Computed properties of Pb2SiGeO6 (Cm)

Pb2SiGeO6 was modelled from PbGeO3 (Cm; itself made from Ga2O3 by substitution) by replacing 50% of the Ge by Si in an ordered pattern.

Method
Quantum ESPRESSO relaxed the cell in LDA, with GBRV 1.5 ultrasoft LDA pseudopotentials, cutoffs of 40 Ry for the orbitals and 320 Ry for the density, and Gaussian smearing of 0.02 eV.

Computing times, on virtual CPUs of a shared server
Method | k-points | One run
LDA (Quantum ESPRESSO) | 8×4×8 | 2.6 min on 6 CPUs
r2SCAN (VASP) | 8×4×8 | not given
HSE03 (VASP) | 5×2×5 | not given
One run is the wall time to compute the 10-atom cell from scratch, at fixed geometry with those k-points, plus any analysis of its bands, orbitals and charges, which differs between methods.

A machine-learned potential finds that this structure, once disturbed, distorts and gains at least 171 meV per atom.

Structure
The crystal is monoclinic (Cm). Its primitive cell in POSCAR format:
Pb2SiGeO6
1.0
0 2.8558 0
-1.4514 0 6.9971
6.9485 -1.4279 0.1422
O Si Ge Pb
6 1 1 2
Direct
0.4848 0.2272 0.9696
0.5356 0.7298 0.0712
0.199 0.6563 0.3981
0.8351 0.5359 0.6702
0.8499 0.8509 0.6999
0.1581 0.038 0.3161
0.3223 0.689 0.6446
0.1082 0.7978 0.2164
0.6399 0.2883 0.2798
0.8671 0.1868 0.7341

Si has 5 O at 1.69 to 1.83 Å; Ge has 4 O at 1.73 to 1.76 Å.

Properties
Method | Formation energy (eV/atom) | Volume per atom (Å³)
LDA | −1.775 | 13.94

It has no band gap in LDA. The machine-learned potential SevenNet-l3i5 has no result, as it relaxes the crystal to another structure.